Relaxed structures: TiSi2

In TiSi2, one Ti atom in 12 was replaced by Hf or Ta. All runs used one cell of 36 atoms, in which the atoms and the lattice relaxed.

Ta substituting for Ti in TiSi2 (Fddd), 1 in 12, relaxed in PBE (VASP):
{"group": "C222", "cell": {"a": 8.568, "b": 14.432, "c": 8.269}, "sites": [["Si", "4i", 0, 0, 0.162], ["Si", "4j", 0, 0.5, 0.3369], ["Si", "4k", 0.25, 0.25, 0.5864], ["Si", "4k", 0.25, 0.25, 0.9129], ["Si", "8l", 0.0002, 0.3336, 0.838], ["Si", "8l", 0.0002, 0.168, 0.664], ["Si", "8l", 0.248, 0.4151, 0.4093], ["Si", "8l", 0.2497, 0.4167, 0.0866], ["Ta", "2d", 0, 0, 0.5], ["Ti", "2b", 0, 0.5, 0], ["Ti", "4g", 0, 0.1666, 0], ["Ti", "4h", 0, 0.3332, 0.5], ["Ti", "4k", 0.25, 0.25, 0.2491], ["Ti", "8l", 0.2496, 0.0832, 0.7495]]}
